Relaxed structures: Pb3SnS4

One point defect at a time was put into Pb3SnS4: Sn vacancy; Sn-on-Pb antisite (site 1 of 2); Sn interstitial. The perfect cell has 32 atoms. Its lattice was held, and the atoms relaxed.

Pb3SnS4 (R-3m), relaxed in r2SCAN:
{"group": "R-3m", "cell": {"a": 4.196, "c": 41.133}, "sites": [["Pb", "3b", 0, 0, 0.5], ["Pb", "6c", 0, 0, 0.2511], ["S", "6c", 0, 0, 0.1244], ["S", "6c", 0, 0, 0.3731], ["Sn", "3a", 0, 0, 0]]}

A neutral Sn vacancy in Pb3SnS4 (R-3m), 32-atom cell, relaxed in r2SCAN:
{"group": "R-3m", "cell": {"a": 8.392, "c": 41.133}, "sites": [["Pb", "3b", 0, 0, 0.5], ["Pb", "6c", 0, 0, 0.2523], ["Pb", "9d", 0, 0.5, 0.5], ["Pb", "18h", 0.0054, 0.5027, 0.7467], ["S", "6c", 0, 0, 0.1232], ["S", "6c", 0, 0, 0.3714], ["S", "18h", 0.0073, 0.5036, 0.1242], ["S", "18h", 0.0162, 0.5081, 0.3725], ["Sn", "9e", 0, 0.5, 0]]}

A neutral Sn vacancy in Pb3SnS4 (R-3m), 32-atom cell, relaxed in PBEsol:
{"group": "R-3m", "cell": {"a": 8.289, "c": 40.618}, "sites": [["Pb", "3b", 0, 0, 0.5], ["Pb", "6c", 0, 0, 0.2518], ["Pb", "9d", 0, 0.5, 0.5], ["Pb", "18h", 0.0054, 0.5027, 0.7467], ["S", "6c", 0, 0, 0.1236], ["S", "6c", 0, 0, 0.3719], ["S", "18h", 0.0068, 0.5034, 0.1242], ["S", "18h", 0.0145, 0.5072, 0.3726], ["Sn", "9e", 0, 0.5, 0]]}

A neutral Sn-on-Pb antisite (site 1 of 2) in Pb3SnS4 (R-3m), 32-atom cell, relaxed in r2SCAN:
{"group": "R3m", "cell": {"a": 8.392, "c": 41.133}, "sites": [["Pb", "3a", 0, 0, 0.2495], ["Pb", "3a", 0, 0, 0.4985], ["Pb", "9b", 0.1679, 0.3358, 0.8327], ["Pb", "9b", 0.1684, 0.3368, 0.5837], ["Pb", "9b", 0.1696, 0.3391, 0.0825], ["S", "3a", 0, 0, 0.1262], ["S", "3a", 0, 0, 0.376], ["S", "3a", 0, 0, 0.6293], ["S", "3a", 0, 0, 0.8769], ["S", "9b", 0.0128, 0.5064, 0.1244], ["S", "9b", 0.0131, 0.5065, 0.8757], ["S", "9b", 0.0196, 0.5098, 0.6267], ["S", "9b", 0.0269, 0.5134, 0.374], ["Sn", "3a", 0, 0, 0.7459], ["Sn", "3a", 0, 0, 0.9957], ["Sn", "9b", 0.1721, 0.3442, 0.3342]]}

A neutral Sn-on-Pb antisite (site 1 of 2) in Pb3SnS4 (R-3m), 32-atom cell, relaxed in PBEsol:
{"group": "R3m", "cell": {"a": 8.289, "c": 40.618}, "sites": [["Pb", "3a", 0, 0, 0.5015], ["Pb", "3a", 0, 0, 0.7497], ["Pb", "9b", 0, 0.5, 0.7493], ["Pb", "9b", 0.0006, 0.5003, 0.2514], ["Pb", "9b", 0.167, 0.334, 0.8339], ["S", "3a", 0, 0, 0.1239], ["S", "3a", 0, 0, 0.3722], ["S", "3a", 0, 0, 0.6263], ["S", "3a", 0, 0, 0.8751], ["S", "9b", 0.1669, 0.3337, 0.2091], ["S", "9b", 0.1683, 0.3367, 0.4574], ["S", "9b", 0.17, 0.3401, 0.7056], ["S", "9b", 0.1728, 0.3456, 0.9591], ["Sn", "3a", 0, 0, 0.0011], ["Sn", "3a", 0, 0, 0.2526], ["Sn", "9b", 0.0021, 0.5011, 0.9999]]}

A neutral Sn interstitial in Pb3SnS4 (R-3m), 32-atom cell, spin-polarized, relaxed in r2SCAN:
{"group": "R-3m", "cell": {"a": 8.392, "c": 41.133}, "sites": [["Pb", "3b", 0, 0, 0.5], ["Pb", "6c", 0, 0, 0.2493], ["Pb", "9d", 0, 0.5, 0.5], ["Pb", "18h", 0.0075, 0.5037, 0.2484], ["S", "6c", 0, 0, 0.1273], ["S", "6c", 0, 0, 0.3752], ["S", "18h", 0.0053, 0.5026, 0.125], ["S", "18h", 0.0342, 0.5171, 0.3727], ["Sn", "6c", 0, 0, 0.0343], ["Sn", "9e", 0, 0.5, 0]]}

A neutral Sn interstitial in Pb3SnS4 (R-3m), 32-atom cell, spin-polarized, relaxed in PBEsol:
{"group": "R-3m", "cell": {"a": 8.289, "c": 40.618}, "sites": [["Pb", "3b", 0, 0, 0.5], ["Pb", "6c", 0, 0, 0.2481], ["Pb", "9d", 0, 0.5, 0.5], ["Pb", "18h", 0.0074, 0.5037, 0.2486], ["S", "6c", 0, 0, 0.1266], ["S", "6c", 0, 0, 0.3744], ["S", "18h", 0.0046, 0.5023, 0.1252], ["S", "18h", 0.0351, 0.5175, 0.373], ["Sn", "6c", 0, 0, 0.0345], ["Sn", "9e", 0, 0.5, 0]]}
